Crystal record: ScTiPt (P-62m)

ScTiPt was built from ScTiNi (P-62m) by replacing Ni by Pt.

We optimised the atoms and lattice with plane-wave r2SCAN in our DFT code, keeping the symmetry. We then ran the hybrid HSE06 (our DFT code) on the result. For comparison we relaxed it with PBEsol (our DFT code) and the machine-learned potential PET-OMat-S.

Computing times, on virtual CPUs of a shared AMD EPYC server
Method | k-points | One run
r2SCAN (our DFT code) | 6×6×8 | 1.8 min on 1 CPU
r2SCAN (VASP) | 6×6×8 | not given
PBEsol (our DFT code) | 6×6×8 | 82 s on 1 CPU
r2SCAN+rVV10 (our DFT code) | 6×6×8 | 1.8 min on 1 CPU
HSE06 (our DFT code) | 6×6×8 | 2.7 min on 8 CPUs
PET-OMat-S | n/a | under 1 s on 1 CPU
PBEsol+DMFT (w2dynamics) | 8×6×6 | not given
One run is the wall time to compute the 9-atom cell from scratch, at fixed geometry with those k-points, plus any analysis of its bands, orbitals and charges, which differs between methods. DMFT's k-points and times are for primitive cells, which can have fewer atoms, and one run covers its bands and all the iterations of its loop.

HSE06 tends to make a metal's bands too wide and its moments too large, so a GGA is often nearer to measurement. The density of states is a broadened average over interpolated bands, and can be 20% or more from the value at the Fermi level itself.

Property | r2SCAN | HSE06 | PBEsol | PET-OMat-S
Formation energy (eV/atom) | −0.951 | n/a | −0.848 | −0.846
Volume per atom (Å³) | 18.54 | n/a | 18.10 | 18.80
Bulk modulus (GPa) | n/a | n/a | n/a | 119
Density of states at E_F (states/eV per atom) | 0.59 | 0.38 | 0.75 | n/a

It has no band gap in r2SCAN, and the states at the Fermi level are mainly Ti d and Sc d. It has none in HSE06 either. Dynamical mean-field theory (PBEsol+DMFT in w2dynamics; U = 3.7 eV and J = 0.57 eV on Ti d) describes the paramagnet at 600 K. Such results depend on U and J. The paramagnet is a Fermi liquid. It has a mass enhancement of 1.1 and no large unscreened d moment.

At 0 K, PET-OMat-S finds no imaginary vibration in a supercell of 72 atoms.

The crystal is hexagonal (P-62m). Its primitive cell in JSON:
{"lattice_angstrom": [[6.5924, 0.0, 0.0], [-3.2962, 5.7092, 0.0], [0.0, 0.0, 4.4323]], "species": ["Sc", "Sc", "Sc", "Ti", "Ti", "Ti", "Pt", "Pt", "Pt"], "fractional": [[0.0, 0.5794, 0.0], [0.5794, 0.0, 0.0], [0.4206, 0.4206, 0.0], [0.0, 0.2499, 0.5], [0.2499, 0.0, 0.5], [0.7501, 0.7501, 0.5], [0.0, 0.0, 0.0], [0.6667, 0.3333, 0.5], [0.3333, 0.6667, 0.5]]}